Relaxed structures: RuAsSe

In RuAsSe, every Se atom was replaced by S or Te. Each began in the structure of RuAsSe, and the atoms and the lattice relaxed within its symmetry.

RuAsSe (P21/c), relaxed in rev-vdW-DF2 (CP2K):
{"group": "P2_1/c", "cell": {"a": 6.17, "b": 6.151, "c": 6.241, "beta": 112.88}, "sites": [["As", "4e", 0.3558, 0.1344, 0.6203], ["Ru", "4e", 0.2247, 0.0024, 0.2056], ["Se", "4e", 0.1597, 0.6284, 0.3125]]}

RuAsS (P21/c), relaxed in r2SCAN (our DFT code):
{"group": "P2_1/c", "cell": {"a": 5.924, "b": 5.911, "c": 5.969, "beta": 111.13}, "sites": [["As", "4e", 0.35, 0.1259, 0.6283], ["Ru", "4e", 0.216, 0.5053, 0.7036], ["S", "4e", 0.1573, 0.626, 0.315]]}

RuAsS (P21/c), relaxed in HSE06 (our DFT code):
{"group": "P2_1/c", "cell": {"a": 5.872, "b": 5.883, "c": 5.922, "beta": 111.08}, "sites": [["As", "4e", 0.3492, 0.1255, 0.6275], ["Ru", "4e", 0.215, 0.5058, 0.7023], ["S", "4e", 0.1577, 0.6245, 0.3136]]}

RuAsS (P21/c), relaxed in rev-vdW-DF2 (CP2K):
{"group": "P2_1/c", "cell": {"a": 5.979, "b": 5.958, "c": 6.021, "beta": 111.43}, "sites": [["As", "4e", 0.3507, 0.1283, 0.6277], ["Ru", "4e", 0.215, 0.5062, 0.7029], ["S", "4e", 0.1567, 0.6277, 0.315]]}

RuAsTe (P21/c), relaxed in r2SCAN (our DFT code):
{"group": "P2_1/c", "cell": {"a": 6.357, "b": 6.334, "c": 6.471, "beta": 113.45}, "sites": [["As", "4e", 0.3584, 0.1365, 0.6152], ["Ru", "4e", 0.2361, 0.0077, 0.2115], ["Te", "4e", 0.1629, 0.6283, 0.3143]]}

RuAsTe (P21/c), relaxed in PBEsol (our DFT code):
{"group": "P2_1/c", "cell": {"a": 6.307, "b": 6.288, "c": 6.43, "beta": 113.84}, "sites": [["As", "4e", 0.3593, 0.1389, 0.6124], ["Ru", "4e", 0.2358, 0.0089, 0.2092], ["Te", "4e", 0.1623, 0.6291, 0.3114]]}

RuAsTe (P21/c), relaxed in HSE06 (our DFT code):
{"group": "P2_1/c", "cell": {"a": 6.295, "b": 6.295, "c": 6.42, "beta": 113.6}, "sites": [["As", "4e", 0.3576, 0.1358, 0.614], ["Ru", "4e", 0.2346, 0.0074, 0.2094], ["Te", "4e", 0.1632, 0.6278, 0.3123]]}

RuAsTe (P21/c), relaxed in rev-vdW-DF2 (CP2K):
{"group": "P2_1/c", "cell": {"a": 6.446, "b": 6.411, "c": 6.555, "beta": 113.86}, "sites": [["As", "4e", 0.3609, 0.1398, 0.6129], ["Ru", "4e", 0.2377, 0.01, 0.2112], ["Te", "4e", 0.1626, 0.6282, 0.3119]]}

RuAsS (P21/c), held on the lattice of RuAsSe, relaxed in r2SCAN (our DFT code):
{"group": "P2_1/c", "cell": {"a": 6.104, "b": 6.088, "c": 6.172, "beta": 112.47}, "sites": [["As", "4e", 0.3501, 0.1262, 0.6285], ["Ru", "4e", 0.2151, 0.5045, 0.7049], ["S", "4e", 0.1554, 0.6254, 0.3188]]}

RuAsS (P21/c), held on the lattice of RuAsSe, relaxed in PBEsol (our DFT code):
{"group": "P2_1/c", "cell": {"a": 6.062, "b": 6.048, "c": 6.137, "beta": 112.75}, "sites": [["As", "4e", 0.3508, 0.128, 0.6276], ["Ru", "4e", 0.2141, 0.506, 0.7039], ["S", "4e", 0.1552, 0.6277, 0.3188]]}

RuAsS (P21/c), held on the lattice of RuAsSe, relaxed in HSE06 (our DFT code):
{"group": "P2_1/c", "cell": {"a": 6.047, "b": 6.056, "c": 6.122, "beta": 112.45}, "sites": [["As", "4e", 0.3487, 0.1249, 0.6283], ["Ru", "4e", 0.2141, 0.5052, 0.7035], ["S", "4e", 0.1563, 0.623, 0.3172]]}

RuAsS (P21/c), held on the lattice of RuAsSe, relaxed in rev-vdW-DF2 (CP2K):
{"group": "P2_1/c", "cell": {"a": 6.17, "b": 6.151, "c": 6.242, "beta": 112.87}, "sites": [["As", "4e", 0.351, 0.1288, 0.6276], ["Ru", "4e", 0.214, 0.5056, 0.7043], ["S", "4e", 0.1547, 0.6277, 0.3193]]}
